Hf2Zr3C2N3 (Immm)

The starting structure is that of ZrN (Fm-3m), with 2/5 of the Zr replaced by Hf and 2/5 of the N replaced by C in one ordered arrangement.

Method
The geometry is from PBEsol (Quantum ESPRESSO, 45 Ry cutoff) under symmetry constraints. Values from the machine-learned potential PET-OMAD-S follow a separate relaxation.

Computing times, on virtual CPUs of a shared server
Method | k-points | One run
PBEsol (Quantum ESPRESSO) | 9×9×9 | 2.7 min on 8 CPUs
PET-OMAD-S | n/a | under 1 s on 1 CPU
One run is the wall time to compute the 10-atom cell from scratch, at fixed geometry with those k-points, plus any analysis of its bands, orbitals and charges, which differs between methods.

The density of states is a broadened average over interpolated bands, and can be 20% or more from the value at the Fermi level itself. The formation energy's elemental references include diamond-cubic C.

Properties
Formation energy (eV/atom): PBEsol gives −1.617, PET-OMAD-S gives −1.624
Volume per atom (Å³): PBEsol gives 11.99, PET-OMAD-S gives 11.98
Bulk modulus (GPa): PET-OMAD-S gives 232
Density of states at E_F (states/eV per atom): PBEsol gives 0.25

It has no band gap in PBEsol, and the states at the Fermi level are mainly Zr d and Hf d.

Stability
At 0 K, PET-OMAD-S finds no imaginary vibration in a supercell of 80 atoms.

Structure
data_Hf2Zr3C2N3
_symmetry_space_group_name_H-M 'Immm'
_symmetry_Int_Tables_number 71
_cell_length_a 3.244
_cell_length_b 4.564
_cell_length_c 16.203
_cell_angle_alpha 90
_cell_angle_beta 90
_cell_angle_gamma 90
loop_
_atom_site_label
_atom_site_fract_x
_atom_site_fract_y
_atom_site_fract_z
C1 0 0 0.1034
N1 0 0 0.2983
N2 0 0 0.5
Zr1 0 0.5 0.0985
Zr2 0.5 0 0
Hf1 0.5 0 0.1991